Relaxed structures: WMoO6

In WMoO6, one W atom in 4 was replaced by V, Nb or Ta. All runs used one cell of 32 atoms, in which the atoms and the lattice relaxed.

WMoO6 (P4cc), relaxed in PBEsol (VASP):
{"group": "P4cc", "cell": {"a": 5.212, "c": 7.933}, "sites": [["Mo", "2a", 0, 0, 0.2878], ["O", "2a", 0, 0, 0.0043], ["O", "2b", 0.5, 0.5, 0.4931], ["O", "8d", 0.2017, 0.2964, 0.2498], ["W", "2b", 0.5, 0.5, 0.2158]]}

V substituting for W in WMoO6 (P4cc), 1 in 4, spin-polarized, relaxed in PBEsol (VASP):
{"group": "I4", "cell": {"a": 7.428, "c": 15.939}, "sites": [["Mo", "4b", 0, 0.5, 0.1442], ["Mo", "4b", 0, 0.5, 0.3941], ["O", "2a", 0, 0, 0.0013], ["O", "2a", 0, 0, 0.2474], ["O", "2a", 0, 0, 0.496], ["O", "2a", 0, 0, 0.7473], ["O", "4b", 0, 0.5, 0.0016], ["O", "4b", 0, 0.5, 0.2521], ["O", "8c", 0.0021, 0.249, 0.1247], ["O", "8c", 0.0024, 0.2502, 0.6244], ["O", "8c", 0.0327, 0.7483, 0.3749], ["O", "8c", 0.0332, 0.75, 0.876], ["V", "2a", 0, 0, 0.1039], ["W", "2a", 0, 0, 0.3562], ["W", "2a", 0, 0, 0.606], ["W", "2a", 0, 0, 0.8577]]}

Nb substituting for W in WMoO6 (P4cc), 1 in 4, spin-polarized, relaxed in PBEsol (VASP):
{"group": "I4", "cell": {"a": 7.528, "c": 15.907}, "sites": [["Mo", "4b", 0, 0.5, 0.1447], ["Mo", "4b", 0, 0.5, 0.3931], ["Nb", "2a", 0, 0, 0.104], ["O", "2a", 0, 0, 0.2489], ["O", "2a", 0, 0, 0.4989], ["O", "2a", 0, 0, 0.7477], ["O", "2a", 0, 0, 0.9911], ["O", "4b", 0, 0.5, 0.0009], ["O", "4b", 0, 0.5, 0.2528], ["O", "8c", 0.0001, 0.7431, 0.1235], ["O", "8c", 0.0001, 0.7503, 0.6263], ["O", "8c", 0.0009, 0.2519, 0.8735], ["O", "8c", 0.0009, 0.2506, 0.3762], ["W", "2a", 0, 0, 0.3591], ["W", "2a", 0, 0, 0.61], ["W", "2a", 0, 0, 0.8597]]}

Ta substituting for W in WMoO6 (P4cc), 1 in 4, spin-polarized, relaxed in PBEsol (VASP):
{"group": "I4", "cell": {"a": 7.537, "c": 15.841}, "sites": [["Mo", "4b", 0, 0.5, 0.1442], ["Mo", "4b", 0, 0.5, 0.3926], ["O", "2a", 0, 0, 0.2482], ["O", "2a", 0, 0, 0.4988], ["O", "2a", 0, 0, 0.748], ["O", "2a", 0, 0, 0.9906], ["O", "4b", 0, 0.5, 0.001], ["O", "4b", 0, 0.5, 0.2528], ["O", "8c", 0.0002, 0.2524, 0.8733], ["O", "8c", 0.0002, 0.2504, 0.3759], ["O", "8c", 0.0002, 0.7502, 0.6263], ["O", "8c", 0.0002, 0.7428, 0.1237], ["Ta", "2a", 0, 0, 0.1059], ["W", "2a", 0, 0, 0.3595], ["W", "2a", 0, 0, 0.6106], ["W", "2a", 0, 0, 0.8609]]}
